Relaxed structures: Si2CGe

Films of Si2CGe with (010) faces were cut to different thicknesses. Each has the bulk's composition, and bare surfaces. Indices refer to the conventional cell of the ordered crystal (Cm). The in-plane lattice was held at the bulk's, and all atoms relaxed.

Si2CGe (Cm), relaxed in PBEsol (GPAW):
{"group": "Cm", "cell": {"a": 12.599, "b": 3.45, "c": 6.121, "beta": 115.19}, "sites": [["C", "2a", 0.1767, 0.5, 0.339], ["C", "2a", 0.4456, 0.5, 0.2879], ["Ge", "2a", 0.1989, 0, 0.867], ["Ge", "2a", 0.428, 0, 0.7692], ["Si", "2a", 0.0031, 0.5, 0.2003], ["Si", "2a", 0.2289, 0, 0.5119], ["Si", "2a", 0.2696, 0.5, 0.146], ["Si", "2a", 0.4992, 0.5, 0.6285]]}

The (010) surface of Si2CGe (Cm), 3.5 Å film, relaxed in PBEsol (GPAW):
16
Lattice="11.4259 0.0006 0 -0.4066 6.1072 0 0 0 14.7262" pbc="T T F"
Ge 7.146 5.153 5.599
Ge 10.786 0.916 5.723
Si 8.537 0.893 6.632
Si 8.521 3.787 7.041
Si -0.124 5.284 7.077
Si 5.398 5.371 7.226
C 4.787 0.775 7.31
C 7.596 2.252 7.349
C 10.297 3.829 7.416
C 1.68 5.306 7.377
Si -0.112 2.317 7.5
Si 5.792 2.231 7.649
Si 3.011 0.733 7.685
Si 2.621 3.947 8.094
Ge 4.869 3.969 9.004
Ge 1.636 2.099 9.127

The (010) surface of Si2CGe (Cm), 5.2 Å film, relaxed in PBEsol (GPAW):
24
Lattice="11.4259 0.0006 0 -0.4066 6.1072 0 0 0 16.4523" pbc="T T F"
Ge 10.478 1.126 5.922
Ge 7.728 4.622 5.883
Si 5.661 5.663 6.623
Si 3.076 0.682 6.748
C 4.881 0.913 6.712
C 1.616 5.292 6.703
Si -0.199 5.254 6.876
Si 8.357 0.722 7.071
Si 5.566 1.846 8.226
C 7.526 2.049 8.226
Si 10.943 2.128 8.226
Ge 1.929 2.187 8.226
Si 8.397 3.879 8.226
Ge 4.751 4.092 8.226
C 10.427 4.052 8.226
Si 2.357 4.515 8.226
Si 8.357 0.722 9.381
Si -0.199 5.254 9.576
Si 3.076 0.682 9.704
C 4.881 0.913 9.74
C 1.616 5.292 9.75
Si 5.661 5.663 9.829
Ge 10.478 1.126 10.531
Ge 7.728 4.622 10.57

The (010) surface of Si2CGe (Cm), 6.9 Å film, relaxed in PBEsol (GPAW):
32
Lattice="11.4259 0.0006 0 -0.4066 6.1072 0 0 0 18.1785" pbc="T T F"
Ge 7.89 4.829 5.623
Ge 10.127 0.9 5.952
Si 5.789 5.548 6.729
Si 3.165 0.773 6.79
C 1.565 5.464 6.783
C 4.96 0.798 6.904
Si -0.226 5.351 6.932
Si 8.194 0.458 7.589
Si 11.07 2.181 7.945
Si 8.489 3.845 7.939
C 10.486 4.019 8.133
Ge 4.717 4.046 8.218
Si 2.379 4.548 8.154
Si 5.625 1.814 8.331
C 7.618 2.121 8.325
Ge 2.018 2.168 8.328
Si -0.292 4.867 9.848
C 1.702 5.174 9.853
Ge 7.528 5.222 9.85
C 4.976 0.965 10.045
Ge 10.633 0.993 9.961
Si 8.295 1.494 10.024
Si 2.98 0.791 10.239
Si 5.154 5.235 10.233
Si 2.278 3.512 10.589
Si 5.69 2.298 11.246
C 10.47 3.852 11.274
C 7.482 2.41 11.395
Si 0.279 2.494 11.449
Si 8.675 3.827 11.389
Ge 4.211 3.953 12.227
Ge 2.381 1.775 12.555

The (010) surface of Si2CGe (Cm), 8.6 Å film, relaxed in PBEsol (GPAW):
40
Lattice="11.4259 0.0006 0 -0.4066 6.1072 0 0 0 19.9047" pbc="T T F"
Ge 10.347 0.819 5.731
Ge 8.042 4.923 5.937
Si 7.994 1.419 6.611
Si 5.821 5.627 6.632
Si 3.151 0.601 6.806
C 4.945 0.788 6.897
C 1.589 5.274 6.913
Si -0.206 5.181 6.993
Si 11.002 2.051 7.906
Ge 1.944 2.073 8.114
Si 8.477 3.877 8.127
Ge 4.736 4.032 8.063
Si 5.598 1.848 8.317
C 10.477 3.902 8.277
Si 2.383 4.358 8.312
C 7.589 2.116 8.355
Si 2.93 0.796 9.952
Ge 10.629 0.904 9.952
C 4.949 0.986 9.952
Si 8.259 1.389 9.952
Si -0.282 4.726 9.952
C 1.741 5.083 9.952
Ge 7.663 5.154 9.952
Si 5.287 5.34 9.952
C 7.589 2.116 11.55
Si 5.598 1.848 11.588
C 10.477 3.902 11.628
Si 2.383 4.358 11.593
Ge 1.944 2.073 11.79
Si 8.477 3.877 11.778
Ge 4.736 4.032 11.841
Si 11.002 2.051 11.999
Si -0.206 5.181 12.911
C 4.945 0.788 13.007
C 1.589 5.274 12.992
Si 3.151 0.601 13.098
Si 7.994 1.419 13.293
Si 5.821 5.627 13.273
Ge 8.042 4.923 13.967
Ge 10.347 0.819 14.173
